Monoclinic HfZrInN from first principles

HfZrInN was modelled from Hf2InN (R-3m) by making a 1 + 1 superlattice of Hf and Zr (11-20) planes (on the ordered crystal's own axes).

How was it computed?
Structure relaxed by r2SCAN in the program VASP. Relaxed separately: PBEsol (VASP) and the machine-learned potential MACE-MPA-0.

Computing times, on virtual CPUs of a shared Intel Xeon server
Method | k-points | One run
r2SCAN (VASP) | 12×7×5 | not given
r2SCAN (GPAW) | 12×7×5 | 13 min on 8 CPUs
PBEsol (VASP) | 12×7×5 | not given
MS0 (VASP) | 12×7×5 | not given
MACE-MPA-0 | n/a | under 1 s on 1 CPU
One run is the wall time to compute the 8-atom cell from scratch, at fixed geometry with those k-points, plus any analysis of its bands, orbitals and charges, which differs between methods.

The density of states is a broadened average over interpolated bands, and can be 20% or more from the value at the Fermi level itself.

What does the calculation predict?
Property | r2SCAN | PBEsol | MACE-MPA-0
Formation energy (eV/atom) | −1.178 | −1.177 | −1.054
Volume per atom (Å³) | 17.08 | 16.71 | 17.20
Bulk modulus (GPa) | n/a | n/a | 135
Density of states within 0.4 eV of E_F (states/eV per atom) | 0.38 | 0.39 | n/a

It has no band gap in r2SCAN, and the states at the Fermi level are mainly Zr d and Hf d.

What is known of its stability?
At 0 K, MACE-MPA-0 finds no imaginary vibration in a supercell of 64 atoms.

Where are the atoms?
The crystal is monoclinic (P2/m). Its primitive cell in extended XYZ format, in Å:
8
Lattice="0 0 -3.2499 1.3642 -5.4588 0 -7.7025 0.0039 0" pbc="T T T"
N -3.169 -2.727 0
N -3.851 0.002 -1.625
In 0 0 0
In 0.682 -2.729 -1.625
Zr -1.47 -4.24 0
Zr -4.869 -1.215 0
Hf -2.208 -1.516 -1.625
Hf -4.13 -3.939 -1.625